KInBiH (P3m1)

KInBiH was built from CsInBiH (P3m1) by replacing Cs by K.

r2SCAN+rVV10: meta-GGA DFT (VASP), gave the structure
HSE06: hybrid DFT (VASP), at the r2SCAN+rVV10 geometry
rev-vdW-DF2: plane-wave DFT (Quantum ESPRESSO), relaxed for itself

Computing times, on virtual CPUs of a shared AMD EPYC server
Method | k-points | One run
r2SCAN+rVV10 (VASP) | 7×7×4 | not given
rev-vdW-DF2 (Quantum ESPRESSO) | 7×7×4 | not given
r2SCAN (GPAW) | 7×7×4 | 2.2 min on 2 CPUs
TASK (GPAW) | 7×7×4 | 95 s on 2 CPUs
r2SCANh (VASP) | 4×4×3 | not given
HSE06 (VASP) | 4×4×3 | not given
RPA@r2SCAN (VASP) | n/a | not given
One run is the wall time to compute the 4-atom cell from scratch, at fixed geometry with those k-points, plus any analysis of its bands, orbitals and charges, which differs between methods. The RPA's time for a cell covers about twenty starts of its program, on the primitive cell and several k-meshes, which count as one run.

Spin-orbit coupling is left out of the properties listed below, though the crystal holds Bi.

Property | r2SCAN+rVV10 | HSE06 | rev-vdW-DF2
Band gap (eV) | 0.37 | 0.58 | 0.09
Formation energy (eV/atom) | −0.317 | n/a | −0.229
Volume per atom (Å³) | 28.34 | n/a | 29.00
Bulk modulus (GPa) | 22 | n/a | 19
Harmonic-mean electron mass (m_e) | 0.039 | n/a | n/a
Harmonic-mean hole mass (m_e) | 0.08 | n/a | n/a

In r2SCAN+rVV10 the gap is direct; the valence edge is mainly Bi p and In p; the conduction edge is mainly In s and Bi p.

At 0 K, rev-vdW-DF2 finds no imaginary vibration at the zone centre. The RPA's numerical error is about 5 meV per atom in a crystal with a clear gap and 15 in one without, or at times three times that, so it doesn't resolve smaller differences. In RPA@r2SCAN (VASP), at the r2SCAN+rVV10 geometry, this crystal's formation energy from the elements is −0.261 eV/atom.

The crystal is trigonal (P3m1). Its primitive cell in POSCAR format:
KInBiH
1.0
-2.3422 -4.0568 0
4.6844 0 0
0 0 5.9643
H In K Bi
1 1 1 1
Direct
0.3333 0.6667 0.1106
0.3333 0.6667 0.4168
0 0 0.0101
0.6667 0.3333 0.5979

K has 3 H at 2.77 Å.